Trigonal HfMo2C2Si from first principles

HfMo2C2Si was built from HfTa2C2Si (P3m1; itself made from TaC by substitution) by replacing Ta by Mo.

How was it computed?
PBE: plane-wave DFT (VASP), gave the structure
MACE-MPA-0: machine-learned potential, relaxed for itself

Computing times, on virtual CPUs of a shared server
Method | k-points | One run
PBE (VASP) | 13×13×4 | 2.8 min on 1 CPU
r2SCAN (VASP) | 13×13×4 | 7.7 min on 1 CPU
MACE-MPA-0 | n/a | under 1 s on 1 CPU
One run is the wall time to compute the 6-atom cell from scratch, at fixed geometry with those k-points, plus any analysis of its bands, orbitals and charges, which differs between methods.

A machine-learned potential finds that this structure, once disturbed, distorts and gains at least 30 meV per atom. The density of states is a broadened average over interpolated bands, and can be 20% or more from the value at the Fermi level itself. The formation energy's elemental references include diamond-cubic C.

What does the calculation predict?
Formation energy (eV/atom): PBE gives −0.213, MACE-MPA-0 gives −0.272
Volume per atom (Å³): PBE gives 13.08, MACE-MPA-0 gives 12.88
Bulk modulus (GPa): MACE-MPA-0 gives 195
Density of states at E_F (states/eV per atom): PBE gives 0.78

It has no band gap in PBE, and the states at the Fermi level are mainly Mo d.

What is known of its stability?
At 0 K, MACE-MPA-0 finds it unstable, with imaginary vibration in a supercell of 24 atoms (down to 37i cm⁻¹).

Where are the atoms?
The crystal is trigonal (P3m1). Its primitive cell in extended XYZ format, in Å:
6
Lattice="0 2.728 1.575 0 -2.728 1.575 9.1298 0 0" pbc="T T T"
C 7.941 -0.909 1.575
C 1.378 0.909 1.575
Si 4.428 0 0
Hf 6.664 0.909 1.575
Mo 0.032 0 0
Mo 2.382 -0.909 1.575